Relaxed structures: BN

In BN at 3 GPa, every B atom was replaced by Al or Ga. Each began in the structure of BN, and the atoms and the lattice relaxed at 3 GPa within its symmetry.

AlN (P63/mmc), at 3 GPa, relaxed in r2SCAN+rVV10 (VASP):
{"group": "P6_3/mmc", "cell": {"a": 3.09, "c": 6.735}, "sites": [["Al", "2b", 0, 0, 0.25], ["N", "2d", "1/3", "2/3", 0.75]]}

AlN (P63/mmc), at 3 GPa, relaxed in rev-vdW-DF2 (VASP):
{"group": "P6_3/mmc", "cell": {"a": 3.11, "c": 6.678}, "sites": [["Al", "2b", 0, 0, 0.25], ["N", "2d", "1/3", "2/3", 0.75]]}

AlN (P63/mmc), at 3 GPa, relaxed in LDA (GPAW):
{"group": "P6_3/mmc", "cell": {"a": 3.088, "c": 6.543}, "sites": [["Al", "2b", 0, 0, 0.25], ["N", "2d", "1/3", "2/3", 0.75]]}

GaN (P63/mmc), at 3 GPa, relaxed in r2SCAN+rVV10 (VASP):
{"group": "P6_3/mmc", "cell": {"a": 3.172, "c": 6.436}, "sites": [["Ga", "2b", 0, 0, 0.25], ["N", "2d", "1/3", "2/3", 0.75]]}

GaN (P63/mmc), at 3 GPa, relaxed in rev-vdW-DF2 (VASP):
{"group": "P6_3/mmc", "cell": {"a": 3.189, "c": 6.49}, "sites": [["Ga", "2b", 0, 0, 0.25], ["N", "2d", "1/3", "2/3", 0.75]]}

GaN (P63/mmc), at 3 GPa, relaxed in LDA (GPAW):
{"group": "P6_3/mmc", "cell": {"a": 3.208, "c": 6.302}, "sites": [["Ga", "2b", 0, 0, 0.25], ["N", "2d", "1/3", "2/3", 0.75]]}
